Relaxed structures: ScRu

The outermost plane of Sc on both faces of a (110) film of ScRu was replaced by Al, Ti or Nb. The film has 8 atoms in its cell. They relaxed, at the in-plane lattice that an earlier step gave it.

A (110) film of ScRu, about 9 Å thick, relaxed in PBE (GPAW):
8
Lattice="4.5411 0 0 0 3.211 0 0 0 19.8163" pbc="T T F"
Ru 2.271 0 6.583
Sc 0 1.606 6.553
Ru 0 0 8.752
Sc 2.271 1.606 8.779
Sc 0 1.606 11.038
Ru 2.271 0 11.065
Ru 0 0 13.233
Sc 2.271 1.606 13.263

A (110) film of ScRu, about 9 Å thick, with Al for the outermost Sc, relaxed in PBE (GPAW):
8
Lattice="4.5411 0 0 0 3.211 0 0 0 19.6942" pbc="T T F"
Ru 2.271 0 6.546
Al 0 1.606 6.672
Ru 0 0 8.719
Sc 2.271 1.606 8.685
Ru 2.271 0 10.975
Sc 0 1.606 11.009
Al 2.271 1.606 13.022
Ru 0 0 13.149

A (110) film of ScRu, about 9 Å thick, with Ti for the outermost Sc, relaxed in PBE (GPAW):
8
Lattice="4.5411 0 0 0 3.211 0 0 0 19.6942" pbc="T T F"
Ru 2.271 0 6.567
Ti 0 1.606 6.646
Ru 0 0 8.612
Sc 2.271 1.606 8.719
Sc 0 1.606 10.975
Ru 2.271 0 11.082
Ti 2.271 1.606 13.048
Ru 0 0 13.127

A (110) film of ScRu, about 9 Å thick, with Nb for the outermost Sc, relaxed in PBE (GPAW):
8
Lattice="4.5411 0 0 0 3.211 0 0 0 19.6942" pbc="T T F"
Ru 2.271 0 6.541
Nb 0 1.606 6.54
Ru 0 0 8.584
Sc 2.271 1.606 8.721
Sc 0 1.606 10.973
Ru 2.271 0 11.111
Ru 0 0 13.153
Nb 2.271 1.606 13.154
